Crystal record: Ta2W2VC5 (I4/mmm)

The starting structure is that of TaC (Fm-3m), with 1/5 of the Ta replaced by V and 2/5 of the Ta replaced by W in one ordered arrangement.

How was it computed?
Structure relaxed by r2SCAN in our DFT code. Also run on that structure: the hybrid HSE06 (our DFT code). Relaxed separately: PBEsol (our DFT code) and the machine-learned potential PET-OMAD-S.

Computing times, on virtual CPUs of a shared AMD EPYC server
Method | k-points | One run
r2SCAN (our DFT code) | 10×10×10 | 58 s on 1 CPU
r2SCAN (VASP) | 10×10×10 | not given
PBEsol (our DFT code) | 10×10×10 | 51 s on 1 CPU
HSE06 (our DFT code) | 10×10×10 | 56 s on 12 CPUs
HISS (our DFT code) | 10×10×10 | 1.7 min on 12 CPUs
PET-OMAD-S | n/a | under 1 s on 1 CPU
One run is the wall time to compute the 10-atom cell from scratch, at fixed geometry with those k-points, plus any analysis of its bands, orbitals and charges, which differs between methods.

The formation energy's elemental references include diamond-cubic C. HSE06 tends to make a metal's bands too wide and its moments too large, so a GGA is often nearer to measurement. The density of states is a broadened average over interpolated bands, and can be 20% or more from the value at the Fermi level itself.

Where are the atoms?
Tetragonal, I4/mmm (No. 139), with a = 3.097 Å, c = 21.790 Å
C 2b (0, 0, 1/2), 4e (0, 0, 0.0964), 4e (0, 0, 0.3017)
V 2a (0, 0, 0)
Ta 4e (0, 0, 0.1987)
W 4e (0, 0, 0.4057)

What does the calculation predict?
Property | r2SCAN | HSE06 | PBEsol | PET-OMAD-S
Formation energy (eV/atom) | −0.324 | n/a | −0.307 | −0.293
Volume per atom (Å³) | 10.45 | n/a | 10.28 | 10.31
Bulk modulus (GPa) | n/a | n/a | 353 | 312
Density of states at E_F (states/eV per atom) | 0.46 | 0.38 | 0.46 | n/a
Shear modulus (GPa) | n/a | n/a | 212 | 146
Debye temperature from elasticity (K) | n/a | n/a | 600 | 501
Highest phonon at Γ (cm⁻¹) | n/a | n/a | 774 | 778

It has no band gap in r2SCAN, and the states at the Fermi level are mainly V d and W d. It has none in HSE06 or HISS either.

What is known of its stability?
At 0 K, PBEsol finds no imaginary vibration at the zone centre, though PET-OMAD-S finds it unstable, with imaginary vibration at the zone centre (down to 43i cm⁻¹).